Relaxed structures: Fe6AlGe

One point defect at a time was put into Fe6AlGe: Fe vacancy (site 1 of 2); Fe vacancy (site 2 of 2). The perfect cell has 24 atoms. Its lattice was held, and the atoms relaxed.

Fe6AlGe (P-6m2), spin-polarized, relaxed in r2SCAN+rVV10:
{"group": "P-6m2", "cell": {"a": 5.151, "c": 4.212}, "sites": [["Al", "1a", 0, 0, 0], ["Fe", "3j", 0.5062, 0.0124, 0], ["Fe", "3k", 0.3463, 0.1732, 0.5], ["Ge", "1d", "1/3", "2/3", 0.5]]}

A neutral Fe vacancy (site 1 of 2) in Fe6AlGe (P-6m2), 24-atom cell, spin-polarized, relaxed in r2SCAN:
23
Lattice="-5.1705 0 -4.2287 2.5852 4.4778 -4.2287 2.5852 -4.4778 -4.2287" pbc="T T T"
Al -2.572 -4.437 -8.456
Al -0.029 -0.031 -8.459
Fe 2.584 0.062 -8.453
Fe -1.347 2.209 -8.462
Fe 1.33 2.203 -8.457
Fe -1.253 -3.718 -6.371
Ge -2.559 -1.51 -6.376
Fe 0.011 -1.533 -6.384
Fe 1.348 0.758 -6.353
Fe 1.248 -3.692 -6.341
Ge 2.613 -1.507 -6.31
Fe 3.873 0.749 -6.343
Fe -3.837 0.757 -6.303
Fe -1.349 0.766 -6.345
Fe -2.577 2.944 -6.315
Fe 2.603 2.931 -6.333
Ge 0.003 2.983 -6.343
Fe 1.201 -2.248 -4.231
Fe -2.585 0.04 -4.229
Al -0.021 0.012 -4.229
Fe 2.547 0.083 -4.227
Fe -1.327 2.218 -4.229
Fe 1.342 2.225 -4.229

A neutral Fe vacancy (site 1 of 2) in Fe6AlGe (P-6m2), 24-atom cell, spin-polarized, relaxed in PBEsol:
23
Lattice="-5.0787 0 -4.1224 2.5394 4.3983 -4.1224 2.5394 -4.3983 -4.1224" pbc="T T T"
Al -0.03 -0.045 -8.256
Al -2.516 -4.35 -8.233
Fe 1.211 -2.222 -8.247
Fe 2.536 0.037 -8.244
Fe -1.303 2.183 -8.246
Fe 1.307 2.166 -8.248
Fe -1.216 -3.629 -6.193
Fe 1.244 -3.635 -6.168
Ge -2.513 -1.484 -6.234
Fe -0.003 -1.529 -6.216
Fe -1.309 0.74 -6.199
Fe 3.784 0.748 -6.184
Fe -3.756 0.767 -6.151
Fe 1.31 0.755 -6.191
Fe -2.544 2.868 -6.174
Ge 0.002 2.931 -6.184
Fe 2.541 2.887 -6.176
Ge 2.568 -1.48 -6.133
Fe 1.196 -2.205 -4.126
Al -0.018 0.011 -4.122
Fe -2.549 0.063 -4.12
Fe 2.508 0.067 -4.118
Fe 1.317 2.184 -4.12

A neutral Fe vacancy (site 1 of 2) in Fe6AlGe (P-6m2), 24-atom cell, spin-polarized, relaxed in r2SCAN+rVV10:
23
Lattice="-5.1508 0 -4.2122 2.5754 4.4607 -4.2122 2.5754 -4.4607 -4.2122" pbc="T T T"
Al -2.561 -4.418 -8.422
Fe 1.254 -2.25 -8.421
Al -0.03 -0.034 -8.426
Fe 2.573 0.059 -8.42
Fe -1.34 2.203 -8.428
Fe 1.321 2.197 -8.424
Ge -2.548 -1.505 -6.354
Fe 0.011 -1.527 -6.357
Fe -1.248 -3.702 -6.348
Fe 1.244 -3.68 -6.315
Ge 2.604 -1.501 -6.282
Fe 3.86 0.745 -6.318
Fe -3.823 0.754 -6.279
Fe -1.342 0.763 -6.322
Fe 1.342 0.756 -6.329
Fe -2.568 2.932 -6.288
Fe 2.591 2.921 -6.307
Ge 0.003 2.972 -6.318
Fe 1.2 -2.238 -4.212
Fe -2.575 0.038 -4.216
Al -0.02 0.012 -4.212
Fe 2.538 0.08 -4.212
Fe 1.334 2.218 -4.212

A neutral Fe vacancy (site 2 of 2) in Fe6AlGe (P-6m2), 24-atom cell, spin-polarized, relaxed in r2SCAN:
23
Lattice="-5.1705 0 -4.2287 2.5852 4.4778 -4.2287 2.5852 -4.4778 -4.2287" pbc="T T T"
Fe -1.284 -2.266 -8.456
Al -0.014 0.008 -8.457
Fe 2.551 0.074 -8.485
Fe 1.211 -2.246 -8.43
Fe -1.363 2.221 -8.441
Fe -1.225 -3.715 -6.351
Fe 3.852 0.731 -6.362
Fe 0.019 -1.559 -6.335
Ge 2.564 -1.566 -6.349
Ge -2.557 -1.509 -6.343
Fe -3.731 0.763 -6.337
Fe -1.292 0.777 -6.324
Fe 1.355 0.759 -6.341
Fe 2.645 2.85 -6.349
Fe -2.565 2.924 -6.345
Ge 0.053 3.04 -6.337
Fe 1.249 -2.211 -4.274
Fe -1.264 -2.233 -4.23
Fe -2.631 0.024 -4.184
Al -0.028 0.024 -4.161
Fe 2.566 0.07 -4.246
Fe 1.261 2.257 -4.229
Al -0.035 0.012 -0.068

A neutral Fe vacancy (site 2 of 2) in Fe6AlGe (P-6m2), 24-atom cell, spin-polarized, relaxed in PBEsol:
23
Lattice="-5.0787 0 -4.1224 2.5394 4.3983 -4.1224 2.5394 -4.3983 -4.1224" pbc="T T T"
Fe -1.247 -2.226 -8.261
Fe 2.529 0.076 -8.265
Fe 1.198 -2.228 -8.224
Al -0.005 0.003 -8.245
Fe -1.319 2.172 -8.238
Fe -1.206 -3.654 -6.195
Ge -2.514 -1.481 -6.184
Fe 0.022 -1.527 -6.172
Ge 2.515 -1.529 -6.196
Fe 1.299 0.732 -6.175
Fe 3.771 0.732 -6.199
Fe -3.695 0.76 -6.178
Fe -1.288 0.767 -6.168
Fe 2.573 2.82 -6.19
Fe -2.524 2.907 -6.192
Ge 0.042 2.985 -6.171
Fe 1.212 -2.208 -4.156
Fe -1.235 -2.206 -4.106
Fe -2.561 0.054 -4.089
Fe 2.538 0.056 -4.129
Fe 1.285 2.19 -4.122
Al -0.038 0.024 -4.046
Al -0.039 0.021 -0.077

A neutral Fe vacancy (site 2 of 2) in Fe6AlGe (P-6m2), 24-atom cell, spin-polarized, relaxed in r2SCAN+rVV10:
23
Lattice="-5.1508 0 -4.2122 2.5754 4.4607 -4.2122 2.5754 -4.4607 -4.2122" pbc="T T T"
Fe 2.542 0.074 -8.451
Fe -1.281 -2.255 -8.424
Fe 1.207 -2.239 -8.397
Al -0.014 0.008 -8.424
Fe -1.355 2.213 -8.407
Fe -1.218 -3.701 -6.328
Fe 0.021 -1.555 -6.308
Ge 2.554 -1.562 -6.325
Ge -2.548 -1.503 -6.318
Fe 3.838 0.729 -6.338
Fe -3.718 0.762 -6.312
Fe -1.287 0.773 -6.299
Fe 1.347 0.753 -6.315
Fe 2.632 2.839 -6.324
Fe -2.554 2.917 -6.321
Ge 0.054 3.03 -6.311
Fe 1.245 -2.204 -4.256
Fe -1.263 -2.224 -4.213
Fe -2.619 0.024 -4.168
Fe 2.557 0.067 -4.229
Fe 1.259 2.247 -4.212
Al -0.031 0.026 -4.137
Al -0.037 0.014 -0.075
